Computed properties of SrCaMg4 (P63mc)

SrCaMg4 was built from CaMg2 (P63/mmc) by replacing 50% of the Ca by Sr in an ordered pattern.

The geometry is from PBE (VASP, 450 eV cutoff) under symmetry constraints. Single-point runs followed with r2SCAN (VASP). Values from the machine-learned potential PET-MAD-S 1.6 follow a separate relaxation.

Computing times, on virtual CPUs of a shared server
Method | k-points | One run
PBE (VASP) | 5×5×3 | 1.7 min on 1 CPU
r2SCAN (VASP) | 5×5×3 | 7.1 min on 1 CPU
PET-MAD-S 1.6 | n/a | under 1 s on 1 CPU
One run is the wall time to compute the 12-atom cell from scratch, at fixed geometry with those k-points, plus any analysis of its bands, orbitals and charges, which differs between methods.

The density of states is a broadened average over interpolated bands, and can be 20% or more from the value at the Fermi level itself.

Hexagonal, P63mc (No. 186), with a = 6.366 Å, c = 10.185 Å
Mg 6c (0.3371, 0.1686, 0.2498), 2a (0, 0, 0.4989)
Ca 2b (1/3, 2/3, 0.4396)
Sr 2b (1/3, 2/3, 0.0623)

Property | Method and value
Formation energy (eV/atom) | PBE gives −0.103, PET-MAD-S 1.6 gives −0.132
Volume per atom (Å³) | PBE gives 29.79, PET-MAD-S 1.6 gives 30.35
Bulk modulus (GPa) | PET-MAD-S 1.6 gives 26
Density of states within 0.4 eV of E_F (states/eV per atom) | PBE gives 0.75, r2SCAN gives 0.69

It has no band gap in PBE. With 7×7×4 k-points in place of 5×5×3, PBE gives a density of states within 0.4 eV of E_F of 0.69 states/eV per atom.

At 0 K, PET-MAD-S 1.6 finds no imaginary vibration in a supercell of 48 atoms.